Relaxed structures: CuGaSe2

In CuGaSe2, every Ga atom was replaced by B, Al, In or Tl. Each began in the structure of CuGaSe2, and the atoms and the lattice relaxed within its symmetry.

CuGaSe2 (I-42d), relaxed in RPBE (SIESTA):
{"group": "I-42d", "cell": {"a": 5.828, "c": 11.576}, "sites": [["Cu", "4a", 0, 0, 0], ["Ga", "4b", 0, 0, 0.5], ["Se", "8d", 0.2483, 0.75, 0.125]]}

CuBSe2 (I-42d), relaxed in RPBE (SIESTA):
{"group": "I-42d", "cell": {"a": 5.494, "c": 9.791}, "sites": [["B", "4b", 0, 0, 0.5], ["Cu", "4a", 0, 0, 0], ["Se", "8d", 0.1973, 0.75, 0.625]]}

CuAlSe2 (I-42d), relaxed in RPBE (SIESTA):
{"group": "I-42d", "cell": {"a": 5.788, "c": 11.349}, "sites": [["Al", "4b", 0, 0, 0.5], ["Cu", "4a", 0, 0, 0], ["Se", "8d", 0.2409, 0.75, 0.625]]}

CuInSe2 (I-42d), relaxed in RPBE (SIESTA):
{"group": "I-42d", "cell": {"a": 6.006, "c": 12.18}, "sites": [["Cu", "4a", 0, 0, 0], ["In", "4b", 0, 0, 0.5], ["Se", "8d", 0.2248, 0.75, 0.125]]}

CuTlSe2 (I-42d), relaxed in RPBE (SIESTA):
{"group": "I-42d", "cell": {"a": 6.102, "c": 12.459}, "sites": [["Cu", "4a", 0, 0, 0], ["Se", "8d", 0.2068, 0.75, 0.125], ["Tl", "4b", 0, 0, 0.5]]}

CuInSe2 (I-42d), held on the lattice of CuGaSe2, relaxed in r2SCAN (VASP):
{"group": "I-42d", "cell": {"a": 5.611, "c": 11.102}, "sites": [["Cu", "4a", 0, 0, 0], ["In", "4b", 0, 0, 0.5], ["Se", "8d", 0.2166, 0.75, 0.125]]}

CuInSe2 (I-42d), held on the lattice of CuGaSe2, relaxed in PBEsol (VASP):
{"group": "I-42d", "cell": {"a": 5.576, "c": 11.082}, "sites": [["Cu", "4a", 0, 0, 0], ["In", "4b", 0, 0, 0.5], ["Se", "8d", 0.2139, 0.75, 0.125]]}

CuInSe2 (I-42d), held on the lattice of CuGaSe2, relaxed in RPBE (SIESTA):
{"group": "I-42d", "cell": {"a": 5.828, "c": 11.576}, "sites": [["Cu", "4a", 0, 0, 0], ["In", "4b", 0, 0, 0.5], ["Se", "8d", 0.2205, 0.75, 0.125]]}
